CuPbSeTe (Pmn21)

CuPbSeTe was modelled from SnGeSeTe (Pmn21; itself made from GeSe by substitution) by replacing Ge by Pb, then replacing Sn by Cu.

Method
We optimised the atoms and lattice with plane-wave r2SCAN+rVV10 in our DFT code, keeping the symmetry. For comparison we relaxed it with rVV10 (our DFT code) and LDA (VASP).

Computing times, on virtual CPUs of a shared AMD EPYC server
Method | k-points | One run
r2SCAN+rVV10 (our DFT code) | 8×3×8 | 2 min on 1 CPU
rVV10 (our DFT code) | 8×3×8 | 87 s on 1 CPU
LDA (VASP) | 8×3×8 | not given
rSCAN (VASP) | 8×3×8 | not given
HSE12s (our DFT code) | 4×2×4 | 2 min on 2 CPUs
HSE06 (VASP) | 4×2×4 | not given
One run is the wall time to compute the 8-atom cell from scratch, at fixed geometry with those k-points, plus any analysis of its bands, orbitals and charges, which differs between methods.

An atom moved by 1.4 Å as the cell relaxed, so its bonds may not be those that it was built with. The cell's proportions changed by 26% as it relaxed. The density of states is a broadened average over interpolated bands, and can be 20% or more from the value at the Fermi level itself.

Structure
data_CuPbSeTe
_symmetry_space_group_name_H-M 'Pmn21'
_symmetry_Int_Tables_number 31
_cell_length_a 4.229
_cell_length_b 10.435
_cell_length_c 4.984
_cell_angle_alpha 90
_cell_angle_beta 90
_cell_angle_gamma 90
loop_
_atom_site_label
_atom_site_fract_x
_atom_site_fract_y
_atom_site_fract_z
Pb1 0 0.6486 0.2259
Se1 0 0.9133 0.3832
Cu1 0 0.0929 0.0974
Te1 0 0.3253 0.2935

Properties
Formation energy (eV/atom): r2SCAN+rVV10 gives −0.259, rVV10 gives −0.191, LDA gives −0.166
Volume per atom (Å³): r2SCAN+rVV10 gives 27.49, rVV10 gives 29.09, LDA gives 26.19
Density of states at E_F (states/eV per atom): r2SCAN+rVV10 gives 0.49, rVV10 gives 0.58, LDA gives 0.49
Highest phonon at Γ (cm⁻¹): r2SCAN+rVV10 gives 233, rVV10 gives 211

It has no band gap in r2SCAN+rVV10, and the states at the Fermi level are mainly Se p and Cu d.

Stability
At 0 K, r2SCAN+rVV10 finds no imaginary vibration at the zone centre.